Trigonal BaPb2Nb2O8 from first principles

This crystal was built from Ba3Nb2O8 (R-3m) by replacing 66.7% of the Ba by Pb in an ordered pattern.

Method
We optimised the atoms and lattice with plane-wave HSE06 in VASP, keeping the symmetry. For comparison we relaxed it with r2SCAN (VASP) and the machine-learned potential MACE-MPA-0.

Computing times, on virtual CPUs of a shared AMD EPYC server
Method | k-points | One run
HSE06 (VASP) | 3×3×3 | 11 min on 16 CPUs
r2SCAN (VASP) | 5×5×5 | 3.7 min on 2 CPUs
mBJ (VASP) | 5×5×5 | 22 min on 1 CPU
TM (VASP) | 5×5×5 | 11 min on 12 CPUs
sX-LDA (VASP) | 3×3×3 | 13 min on 16 CPUs
MACE-MPA-0 | n/a | under 1 s on 1 CPU
One run is the wall time to compute the 13-atom cell from scratch, at fixed geometry with those k-points, plus any analysis of its bands, orbitals and charges, which differs between methods. Semilocal runs correct the energies, forces and stresses of HSE06 (VASP) for a coarse k-mesh, and a single run's time leaves them out.

Spin-orbit coupling is left out of the properties listed below, though the crystal holds Pb. The HSE06 k-mesh is coarse, which can put its gap about 0.05 eV off.

Structure
The crystal is trigonal (R3m). Its primitive cell in fractional coordinates:
a, b, c = 6.068, 6.068, 7.865 Å; α, β, γ = 112.69°, 90°, 60°
O 0.3242 0.3517 0.0275
O 0.6813 0.6374 0.9562
O 0.2323 0.0296 0.2915
O 0.7705 0.953 0.6766
O 0.7381 0.0296 0.2915
O 0.2765 0.953 0.6766
O 0.7381 0.5238 0.2915
O 0.2765 0.4471 0.6766
Nb 0.4087 0.1826 0.7739
Nb 0.5969 0.8062 0.2094
Pb 0.9766 0.0469 0.0703
Pb 0.1796 0.6408 0.4611
Ba 0.8009 0.3983 0.5974

Stability
At 0 K, MACE-MPA-0 finds it unstable, with imaginary vibration at the zone centre (down to 70i cm⁻¹).

Properties
Property | HSE06 | r2SCAN | MACE-MPA-0
Band gap (eV) | 4.93 | 4.06 | n/a
Formation energy (eV/atom) | −2.351 | −2.503 | −2.353
Volume per atom (Å³) | 17.27 | 17.04 | 17.86
Harmonic-mean electron mass (m_e) | n/a | 1.303 | n/a
Harmonic-mean hole mass (m_e) | n/a | 1.19 | n/a

In HSE06 the gap is indirect. mBJ in the program VASP disagrees on the harmonic-mean electron mass, giving 2.063 m_e.